Relaxed structures: MoRu5Co

The amount of W in MoRu5Co was varied, by putting it in place of one Mo atom (next to 3 Co, 6 Mo and 3 Ru) in cells of 42 and 28 atoms. In each cell the atoms and the lattice relaxed.

MoRu5Co (P3m1), spin-polarized, relaxed in r2SCAN (doubtful):
{"group": "P3m1", "cell": {"a": 2.704, "c": 29.797}, "sites": [["Co", "1a", 0, 0, 0.3929], ["Co", "1c", "2/3", "1/3", 0.7497], ["Mo", "1a", 0, 0, 0.6782], ["Mo", "1a", 0, 0, 0.9645], ["Ru", "1a", 0, 0, 0.1112], ["Ru", "1a", 0, 0, 0.254], ["Ru", "1a", 0, 0, 0.5313], ["Ru", "1a", 0, 0, 0.8183], ["Ru", "1c", "2/3", "1/3", 0.0392], ["Ru", "1c", "2/3", "1/3", 0.1825], ["Ru", "1c", "2/3", "1/3", 0.3245], ["Ru", "1c", "2/3", "1/3", 0.4613], ["Ru", "1c", "2/3", "1/3", 0.6037], ["Ru", "1c", "2/3", "1/3", 0.8887]]}

W substituting for Mo (next to 3 Co, 6 Mo and 3 Ru) in MoRu5Co (P3m1), 16.7% W, spin-polarized, relaxed in PBEsol:
{"group": "P31m", "cell": {"a": 4.659, "c": 29.557}, "sites": [["Co", "1a", 0, 0, 0.6067], ["Co", "2b", "1/3", "2/3", 0.6067], ["Co", "3c", 0, 0.3302, 0.2506], ["Mo", "1a", 0, 0, 0.0366], ["Mo", "2b", "1/3", "2/3", 0.0364], ["Mo", "2b", "1/3", "2/3", 0.3202], ["Ru", "1a", 0, 0, 0.1833], ["Ru", "1a", 0, 0, 0.4682], ["Ru", "1a", 0, 0, 0.7454], ["Ru", "1a", 0, 0, 0.8891], ["Ru", "2b", "1/3", "2/3", 0.1834], ["Ru", "2b", "1/3", "2/3", 0.4683], ["Ru", "2b", "1/3", "2/3", 0.7454], ["Ru", "2b", "1/3", "2/3", 0.8891], ["Ru", "3c", 0, 0.3333, 0.3961], ["Ru", "3c", 0, 0.3333, 0.961], ["Ru", "3c", 0, 0.3333, 0.8174], ["Ru", "3c", 0, 0.3333, 0.539], ["Ru", "3c", 0, 0.3334, 0.6743], ["Ru", "3c", 0, 0.3335, 0.1119], ["W", "1a", 0, 0, 0.3205]]}

W substituting for Mo (next to 3 Co, 6 Mo and 3 Ru) in MoRu5Co (P3m1), 16.7% W, spin-polarized, relaxed in r2SCAN (doubtful):
{"group": "P31m", "cell": {"a": 4.684, "c": 29.804}, "sites": [["Co", "1a", 0, 0, 0.393], ["Co", "2b", "1/3", "2/3", 0.3929], ["Co", "3c", 0, 0.6717, 0.7497], ["Mo", "1a", 0, 0, 0.9645], ["Mo", "2b", "1/3", "2/3", 0.6785], ["Mo", "2b", "1/3", "2/3", 0.9645], ["Ru", "1a", 0, 0, 0.1112], ["Ru", "1a", 0, 0, 0.2541], ["Ru", "1a", 0, 0, 0.5314], ["Ru", "1a", 0, 0, 0.8185], ["Ru", "2b", "1/3", "2/3", 0.1112], ["Ru", "2b", "1/3", "2/3", 0.2541], ["Ru", "2b", "1/3", "2/3", 0.5312], ["Ru", "2b", "1/3", "2/3", 0.8181], ["Ru", "3c", 0, 0.6664, 0.8886], ["Ru", "3c", 0, 0.6666, 0.4612], ["Ru", "3c", 0, 0.6666, 0.3246], ["Ru", "3c", 0, 0.6667, 0.0394], ["Ru", "3c", 0, 0.6667, 0.1824], ["Ru", "3c", 0, 0.667, 0.6035], ["W", "1a", 0, 0, 0.678]]}

W substituting for Mo (next to 3 Co, 6 Mo and 3 Ru) in MoRu5Co (P3m1), 25% W, spin-polarized, relaxed in PBEsol:
28
Lattice="2.6893 0 0 -1.3446 2.329 0 0 0 59.1616" pbc="T T T"
Ru 1.345 0.776 1.143
Ru 0 0 3.274
Ru 1.345 0.776 5.392
Ru 0 0 7.52
Ru 1.345 0.776 9.62
Co 0 0 11.623
Ru 1.345 0.776 13.627
Ru 0 0 15.72
Ru 1.345 0.776 17.851
W 0 0 20.109
Co 1.345 0.776 22.174
Ru 0 0 24.169
Ru 1.345 0.776 26.285
Mo 0 0 28.512
Ru 1.345 0.776 30.741
Ru 0 0 32.872
Ru 1.345 0.776 34.99
Ru 0 0 37.118
Ru 1.345 0.776 39.219
Co 0 0 41.222
Ru 1.345 0.776 43.225
Ru 0 0 45.318
Ru 1.345 0.776 47.452
Mo 0 0 49.69
Co 1.345 0.776 51.743
Ru 0 0 53.731
Ru 1.345 0.776 55.847
Mo 0 0 58.075

W substituting for Mo (next to 3 Co, 6 Mo and 3 Ru) in MoRu5Co (P3m1), 25% W, spin-polarized, relaxed in r2SCAN (doubtful):
28
Lattice="2.7052 0 0 -1.3526 2.3427 0 0 0 59.5973" pbc="T T T"
Ru 1.353 0.781 1.166
Ru 0 0 3.309
Ru 1.353 0.781 5.432
Ru 0 0 7.565
Ru 1.353 0.781 9.664
Co 0 0 11.702
Ru 1.353 0.781 13.736
Ru 0 0 15.822
Ru 1.353 0.781 17.976
W 0 0 20.217
Co 1.353 0.781 22.343
Ru 0 0 24.394
Ru 1.353 0.781 26.49
Mo 0 0 28.749
Ru 1.353 0.781 30.975
Ru 0 0 33.118
Ru 1.353 0.781 35.242
Ru 0 0 37.374
Ru 1.353 0.781 39.473
Co 0 0 41.511
Ru 1.353 0.781 43.545
Ru 0 0 45.631
Ru 1.353 0.781 47.79
Mo 0 0 50.01
Co 1.353 0.781 52.134
Ru 0 0 54.181
Ru 1.353 0.781 56.277
Mo 0 0 58.536
